Relaxed structures: Co2As2O7

In Co2As2O7 at 15 GPa, every Co atom was replaced by Mg, Ni or Zn. Each began in the structure of Co2As2O7, and the atoms and the lattice relaxed at 15 GPa within its symmetry.

Co2As2O7 (C2/m), at 15 GPa, spin-polarized, relaxed in HSE06 (our DFT code):
{"group": "C2/m", "cell": {"a": 6.33, "b": 8.081, "c": 4.692, "beta": 100.55}, "sites": [["As", "4i", 0.2459, 0, 0.4109], ["Co", "4g", 0, 0.3039, 0], ["O", "2c", 0, 0, 0.5], ["O", "4i", 0.0928, 0.5, 0.2666], ["O", "8j", 0.2463, 0.1749, 0.2274]]}

Co2As2O7 (C2/m), at 15 GPa, spin-polarized, relaxed in PBEsol (our DFT code):
{"group": "C2/m", "cell": {"a": 6.13, "b": 8.061, "c": 4.738, "beta": 98.89}, "sites": [["As", "4i", 0.245, 0.5, 0.5977], ["Co", "4g", 0, 0.3026, 0], ["O", "2c", 0, 0, 0.5], ["O", "4i", 0.0842, 0.5, 0.2664], ["O", "8j", 0.2433, 0.1805, 0.2183]]}

Co2As2O7 (C2/m), at 15 GPa, spin-polarized, relaxed in r2SCAN (our DFT code):
{"group": "C2/m", "cell": {"a": 6.346, "b": 7.983, "c": 4.693, "beta": 100.26}, "sites": [["As", "4i", 0.2472, 0, 0.4135], ["Co", "4g", 0, 0.3018, 0], ["O", "2c", 0, 0, 0.5], ["O", "4i", 0.0934, 0.5, 0.2624], ["O", "8j", 0.2491, 0.1779, 0.2298]]}

Co2As2O7 (C2/m), at 15 GPa, spin-polarized, relaxed in LDA+U (VASP):
{"group": "C2/m", "cell": {"a": 6.127, "b": 7.915, "c": 4.708, "beta": 98.82}, "sites": [["As", "4i", 0.2433, 0.5, 0.5945], ["Co", "4g", 0, 0.3022, 0], ["O", "2c", 0, 0, 0.5], ["O", "4i", 0.0813, 0.5, 0.2642], ["O", "8j", 0.2492, 0.1855, 0.2296]]}

Co2As2O7 (C2/m), at 15 GPa, spin-polarized, relaxed in PBEsol0 (our DFT code):
{"group": "C2/m", "cell": {"a": 6.263, "b": 8.015, "c": 4.664, "beta": 99.61}, "sites": [["As", "4i", 0.2479, 0, 0.4102], ["Co", "4g", 0, 0.3, 0], ["O", "2c", 0, 0, 0.5], ["O", "4i", 0.0942, 0.5, 0.2675], ["O", "8j", 0.246, 0.1747, 0.2229]]}

Mg2As2O7 (C2/m), at 15 GPa, relaxed in HSE06 (our DFT code):
{"group": "C2/m", "cell": {"a": 6.265, "b": 8.179, "c": 4.659, "beta": 101.71}, "sites": [["As", "4i", 0.2444, 0, 0.4033], ["Mg", "4g", 0, 0.3066, 0], ["O", "2c", 0, 0, 0.5], ["O", "4i", 0.0904, 0.5, 0.2694], ["O", "8j", 0.2397, 0.1712, 0.2156]]}

Mg2As2O7 (C2/m), at 15 GPa, relaxed in PBEsol (our DFT code):
{"group": "C2/m", "cell": {"a": 6.251, "b": 8.165, "c": 4.659, "beta": 100.99}, "sites": [["As", "4i", 0.2484, 0, 0.4037], ["Mg", "4g", 0, 0.3042, 0], ["O", "2c", 0, 0, 0.5], ["O", "4i", 0.0882, 0.5, 0.2657], ["O", "8j", 0.2423, 0.1744, 0.2182]]}

Mg2As2O7 (C2/m), at 15 GPa, relaxed in r2SCAN (our DFT code):
{"group": "C2/m", "cell": {"a": 6.294, "b": 8.147, "c": 4.655, "beta": 101.68}, "sites": [["As", "4i", 0.2443, 0, 0.405], ["Mg", "4g", 0, 0.306, 0], ["O", "2c", 0, 0, 0.5], ["O", "4i", 0.0917, 0.5, 0.2668], ["O", "8j", 0.241, 0.1723, 0.217]]}

Mg2As2O7 (C2/m), at 15 GPa, relaxed in LDA+U (VASP):
{"group": "C2/m", "cell": {"a": 6.159, "b": 8.102, "c": 4.654, "beta": 100.37}, "sites": [["As", "4i", 0.2477, 0.5, 0.5978], ["Mg", "4g", 0, 0.3036, 0], ["O", "2c", 0, 0, 0.5], ["O", "4i", 0.0835, 0.5, 0.2649], ["O", "8j", 0.2429, 0.1776, 0.2189]]}

Mg2As2O7 (C2/m), at 15 GPa, relaxed in mBEEF (VASP):
{"group": "C2/m", "cell": {"a": 6.231, "b": 8.239, "c": 4.679, "beta": 101.61}, "sites": [["As", "4i", 0.2457, 0, 0.4007], ["Mg", "4g", 0, 0.3073, 0], ["O", "2c", 0, 0, 0.5], ["O", "4i", 0.0888, 0.5, 0.2693], ["O", "8j", 0.2386, 0.1717, 0.2138]]}

Mg2As2O7 (C2/m), at 15 GPa, relaxed in PBEsol0 (our DFT code):
{"group": "C2/m", "cell": {"a": 6.215, "b": 8.108, "c": 4.635, "beta": 101.31}, "sites": [["As", "4i", 0.2462, 0, 0.4042], ["Mg", "4g", 0, 0.3057, 0], ["O", "2c", 0, 0, 0.5], ["O", "4i", 0.0893, 0.5, 0.2686], ["O", "8j", 0.2409, 0.1725, 0.2172]]}

Ni2As2O7 (C2/m), at 15 GPa, spin-polarized, relaxed in HSE06 (our DFT code):
{"group": "C2/m", "cell": {"a": 6.193, "b": 8.178, "c": 4.66, "beta": 100.26}, "sites": [["As", "4i", 0.2473, 0, 0.4025], ["Ni", "4g", 0, 0.3075, 0], ["O", "2c", 0, 0, 0.5], ["O", "4i", 0.0918, 0.5, 0.2686], ["O", "8j", 0.2431, 0.174, 0.2201]]}

Ni2As2O7 (C2/m), at 15 GPa, spin-polarized, relaxed in PBEsol (our DFT code):
{"group": "C2/m", "cell": {"a": 6.057, "b": 8.11, "c": 4.697, "beta": 99.03}, "sites": [["As", "4i", 0.2451, 0.5, 0.6026], ["Ni", "4g", 0, 0.3063, 0], ["O", "2c", 0, 0, 0.5], ["O", "4i", 0.085, 0.5, 0.2654], ["O", "8j", 0.2445, 0.182, 0.2233]]}

Ni2As2O7 (C2/m), at 15 GPa, spin-polarized, relaxed in r2SCAN (our DFT code):
{"group": "C2/m", "cell": {"a": 6.203, "b": 8.11, "c": 4.66, "beta": 100.02}, "sites": [["As", "4i", 0.2481, 0, 0.4041], ["Ni", "4g", 0, 0.3064, 0], ["O", "2c", 0, 0, 0.5], ["O", "4i", 0.0925, 0.5, 0.2649], ["O", "8j", 0.2448, 0.1767, 0.2224]]}

Ni2As2O7 (C2/m), at 15 GPa, spin-polarized, relaxed in LDA+U (VASP):
{"group": "C2/m", "cell": {"a": 5.973, "b": 8.063, "c": 4.654, "beta": 99.21}, "sites": [["As", "4i", 0.2432, 0.5, 0.606], ["Ni", "4g", 0, 0.3064, 0], ["O", "2c", 0, 0, 0.5], ["O", "4i", 0.0811, 0.5, 0.2648], ["O", "8j", 0.2432, 0.1829, 0.2195]]}

Ni2As2O7 (C2/m), at 15 GPa, spin-polarized, relaxed in mBEEF (VASP):
{"group": "C2/m", "cell": {"a": 6.102, "b": 8.267, "c": 4.698, "beta": 99.71}, "sites": [["As", "4i", 0.2484, 0.5, 0.6022], ["Ni", "4g", 0, 0.3068, 0], ["O", "2c", 0, 0, 0.5], ["O", "4i", 0.0867, 0.5, 0.2693], ["O", "8j", 0.2415, 0.1757, 0.2198]]}

Ni2As2O7 (C2/m), at 15 GPa, spin-polarized, relaxed in PBEsol0 (our DFT code):
{"group": "C2/m", "cell": {"a": 6.112, "b": 8.096, "c": 4.638, "beta": 99.87}, "sites": [["As", "4i", 0.2497, 0, 0.4018], ["Ni", "4g", 0, 0.307, 0], ["O", "2c", 0, 0, 0.5], ["O", "4i", 0.0896, 0.5, 0.2682], ["O", "8j", 0.2438, 0.1759, 0.2211]]}

Zn2As2O7 (C2/m), at 15 GPa, relaxed in HSE06 (our DFT code):
{"group": "C2/m", "cell": {"a": 6.352, "b": 8.135, "c": 4.681, "beta": 101.56}, "sites": [["As", "4i", 0.2436, 0, 0.4086], ["O", "2c", 0, 0, 0.5], ["O", "4i", 0.0908, 0.5, 0.269], ["O", "8j", 0.2415, 0.1725, 0.2214], ["Zn", "4g", 0, 0.2999, 0]]}

Zn2As2O7 (C2/m), at 15 GPa, relaxed in PBEsol (our DFT code):
{"group": "C2/m", "cell": {"a": 6.268, "b": 8.09, "c": 4.688, "beta": 100.14}, "sites": [["As", "4i", 0.249, 0.5, 0.5919], ["O", "2c", 0, 0, 0.5], ["O", "4i", 0.0863, 0.5, 0.2653], ["O", "8j", 0.245, 0.1779, 0.2249], ["Zn", "4g", 0, 0.2952, 0]]}

Zn2As2O7 (C2/m), at 15 GPa, relaxed in r2SCAN (our DFT code):
{"group": "C2/m", "cell": {"a": 6.375, "b": 8.068, "c": 4.675, "beta": 101.53}, "sites": [["As", "4i", 0.2439, 0, 0.4105], ["O", "2c", 0, 0, 0.5], ["O", "4i", 0.0915, 0.5, 0.2655], ["O", "8j", 0.243, 0.1745, 0.2228], ["Zn", "4g", 0, 0.2985, 0]]}

Zn2As2O7 (C2/m), at 15 GPa, relaxed in LDA+U (VASP):
{"group": "C2/m", "cell": {"a": 6.063, "b": 8.045, "c": 4.665, "beta": 99.56}, "sites": [["As", "4i", 0.2432, 0.5, 0.6001], ["O", "2c", 0, 0, 0.5], ["O", "4i", 0.0786, 0.5, 0.2653], ["O", "8j", 0.2431, 0.1817, 0.2212], ["Zn", "4g", 0, 0.2974, 0]]}

Zn2As2O7 (C2/m), at 15 GPa, relaxed in mBEEF (VASP):
{"group": "C2/m", "cell": {"a": 6.341, "b": 8.205, "c": 4.711, "beta": 101.13}, "sites": [["As", "4i", 0.2454, 0, 0.4078], ["O", "2c", 0, 0, 0.5], ["O", "4i", 0.0904, 0.5, 0.2684], ["O", "8j", 0.2417, 0.1728, 0.2213], ["Zn", "4g", 0, 0.2987, 0]]}

Zn2As2O7 (C2/m), at 15 GPa, relaxed in PBEsol0 (our DFT code):
{"group": "C2/m", "cell": {"a": 6.273, "b": 8.048, "c": 4.657, "beta": 101.0}, "sites": [["As", "4i", 0.2465, 0, 0.409], ["O", "2c", 0, 0, 0.5], ["O", "4i", 0.0887, 0.5, 0.2681], ["O", "8j", 0.2429, 0.1744, 0.2228], ["Zn", "4g", 0, 0.2985, 0]]}
